Trigonal VNbN2 from first principles

VNbN2 was derived from TaNbN2 (P321; itself made from TaN by substitution) by replacing Ta by V.

Method
We optimised the atoms and lattice with plane-wave PBEsol in Quantum ESPRESSO, keeping the symmetry. For comparison we relaxed it with the machine-learned potential MACE-MPA-0.

Computing times, on virtual CPUs of a shared server
Method | k-points | One run
PBEsol (Quantum ESPRESSO) | 7×7×5 | 99 s on 6 CPUs
r2SCAN (VASP) | 7×7×5 | not given
MACE-MPA-0 | n/a | under 1 s on 1 CPU
One run is the wall time to compute the 12-atom cell from scratch, at fixed geometry with those k-points, plus any analysis of its bands, orbitals and charges, which differs between methods.

The density of states is a broadened average over interpolated bands, and can be 20% or more from the value at the Fermi level itself.

Structure
Trigonal, P321 (No. 150), with a = 5.046 Å, c = 5.557 Å
N 3e (0, 0.3767, 0), 3f (0, 0.3961, 1/2)
Nb 2d (2/3, 1/3, 0.247), 1b (0, 0, 1/2)
V 1a (0, 0, 0), 2d (1/3, 2/3, 0.250)

Properties
Formation energy (eV/atom): PBEsol gives −1.251, MACE-MPA-0 gives −0.836
Volume per atom (Å³): PBEsol gives 10.21, MACE-MPA-0 gives 10.53
Bulk modulus (GPa): MACE-MPA-0 gives 275
Density of states within 0.4 eV of E_F (states/eV per atom): PBEsol gives 0.25

It has no band gap in PBEsol, and the states at the Fermi level are mainly V d.

Stability
At 0 K, MACE-MPA-0 finds it unstable, with imaginary vibration at the zone centre (down to 100i cm⁻¹).